Computed properties of Fe4Ni (Fmmm)

The starting structure is that of Fe (Im-3m), with 1/5 of the Fe replaced by Ni in one ordered arrangement.

How was it computed?
The geometry is from PBEsol (VASP, 450 eV cutoff) under symmetry constraints. Values from the machine-learned potential PET-OMat-S follow a separate relaxation.

Computing times, on virtual CPUs of a shared server
Method | k-points | One run
PBEsol (VASP) | 15×15×15 | 5.5 min on 6 CPUs
PET-OMat-S | n/a | 1.1 s on 1 CPU
One run is the wall time to compute the 5-atom cell from scratch, at fixed geometry with those k-points, plus any analysis of its bands, orbitals and charges, which differs between methods.

The density of states is a broadened average over interpolated bands, and can be 20% or more from the value at the Fermi level itself. The spins were started parallel, and another order may lie lower.

What does the calculation predict?
Formation energy (eV/atom): PBEsol gives 0.018, PET-OMat-S gives 0.001
Spin moment per atom (μB): PBEsol gives 1.91
Volume per atom (Å³): PBEsol gives 10.83, PET-OMat-S gives 11.42
Bulk modulus (GPa): PET-OMat-S gives 151
Density of states at E_F (states/eV per atom): PBEsol gives 1.08

It has no band gap in PBEsol, and the states at the Fermi level are mainly Fe d and Ni d.

What is known of its stability?
At 0 K, PET-OMat-S finds it unstable, with imaginary vibration in a supercell of 80 atoms (down to 42i cm⁻¹).

Where are the atoms?
The crystal is orthorhombic (Fmmm). Its primitive cell in POSCAR format:
Fe4Ni
1.0
1.4182 1.9518 0
-1.4182 1.9518 0
1.4182 0 9.7826
Fe Ni
4 1
Direct
0.0994 0.9006 0.8012
0.9006 0.0994 0.1988
0.3003 0.6997 0.3993
0.6997 0.3003 0.6007
0.5 0.5 0